Computed properties of KLaSn2O6 (Pmm2)

This crystal was derived from KLaHf2O6 (Pmm2; itself made from BaTiO3 by substitution) by replacing Hf by Ti, then replacing Ti by Sn.

Method
Structure relaxed by PBE in the program VASP. Also run on that structure: the hybrid HSE06 (our DFT code). Relaxed separately: the machine-learned potential MACE-MPA-0 and r2SCAN (our DFT code).

Computing times, on virtual CPUs of a shared Intel Xeon (Granite Rapids) server
Method | k-points | One run
PBE (VASP) | 7×4×7 | not given
r2SCAN (our DFT code) | 7×4×7 | 64 s on 1 CPU
HSE06 (our DFT code) | 4×2×4 | 4.2 min on 1 CPU
MACE-MPA-0 | n/a | under 1 s on 1 CPU
One run is the wall time to compute the 10-atom cell from scratch, at fixed geometry with those k-points, plus any analysis of its bands, orbitals and charges, which differs between methods.

A machine-learned potential finds that this structure, once disturbed, distorts and gains at least 19 meV per atom. The relaxed crystal lies within 0.1 Å of the higher symmetry P4/mmm. In a test of crystals so near a higher symmetry, about one in twenty had stopped over 1 meV per atom short of its minimum.

Structure
The crystal is orthorhombic (Pmm2). Its primitive cell in extended XYZ format, in Å:
10
Lattice="4.0977 0 0 0 8.2666 0 0 0 4.0991" pbc="T T T"
O 2.049 6.483 3.808
O 0 0 3.846
O 0 6.482 1.757
O 2.049 1.784 3.808
O 0 4.133 3.806
O 0 1.785 1.757
K 2.049 4.133 1.753
La 2.049 0 1.705
Sn 0 6.169 3.801
Sn 0 2.098 3.801

Properties
Property | Method and value
Band gap (eV) | PBE gives 1.14, HSE06 gives 2.69, r2SCAN gives 2.28
Formation energy (eV/atom) | PBE gives −2.112, MACE-MPA-0 gives −2.270, r2SCAN gives −2.370
Volume per atom (Å³) | PBE gives 13.89, MACE-MPA-0 gives 13.82, r2SCAN gives 13.38
Bulk modulus (GPa) | MACE-MPA-0 gives 148, r2SCAN gives 168
Harmonic-mean electron mass (m_e) | r2SCAN gives 0.238
Mean electronic permittivity | PBE gives 4.73
Shear modulus (GPa) | MACE-MPA-0 gives 82, r2SCAN gives 95

In PBE the gap is indirect; the valence edge is mainly O p; the conduction edge is mainly Sn s and O s.

Stability
At 0 K, PBE finds a vibration that is very soft or unstable, though PBE in our DFT code finds no imaginary vibration at the zone centre.